Relaxed structures: Fe2PtAl3

Films of Fe2PtAl3 were cut with (110) or (101) faces. Each has the bulk's composition, and bare surfaces. Indices refer to the conventional cell of the ordered crystal (P4/mmm). The in-plane lattice was held at the bulk's, and all atoms relaxed.

The (110) surface of Fe2PtAl3 (P4/mmm), 8.2 Å film, spin-polarized, relaxed in PBEsol (VASP):
24
Lattice="8.7026 0 0 0 4.1184 0 0 0 19.1723" pbc="T T F"
Al 1.536 0 6.322
Al 7.166 0 6.322
Al 4.351 0 6.382
Pt 0 2.059 6.528
Fe 3.044 2.059 6.597
Fe 5.659 2.059 6.597
Fe 2.928 0 8.471
Fe 5.774 0 8.471
Pt 0 0 8.558
Al 1.599 2.059 8.575
Al 7.104 2.059 8.575
Al 4.351 2.059 8.686
Al 4.351 0 10.487
Al 1.599 0 10.597
Al 7.104 0 10.597
Pt 0 2.059 10.615
Fe 2.928 2.059 10.701
Fe 5.774 2.059 10.701
Pt 0 0 12.644
Fe 3.044 0 12.576
Fe 5.659 0 12.576
Al 4.351 2.059 12.79
Al 1.536 2.059 12.851
Al 7.166 2.059 12.851

The (101) surface of Fe2PtAl3 (P4/mmm), 11.0 Å film, spin-polarized, relaxed in PBEsol (VASP):
24
Lattice="9.1769 0 0 0 2.9122 0 0 0 23.1517" pbc="T T F"
Fe 5.663 0 6.514
Al 0.968 1.456 6.682
Pt 8.214 0 7.347
Al 3.718 1.456 7.426
Fe 1.909 0 8.294
Al 6.309 1.456 8.379
Fe 4.567 0 9.238
Al 0.171 1.456 9.291
Pt 7.36 0 10.232
Al 2.752 1.456 10.171
Al 5.282 1.456 11.046
Fe 0.97 0 11.107
Fe 3.605 0 12.044
Al 8.47 1.456 12.106
Pt 6.392 0 12.92
Al 1.823 1.456 12.981
Fe 0.008 0 13.913
Al 4.404 1.456 13.861
Al 7.443 1.456 14.773
Fe 2.666 0 14.857
Al 0.857 1.456 15.726
Pt 5.537 0 15.805
Al 3.606 1.456 16.469
Fe 8.088 0 16.638
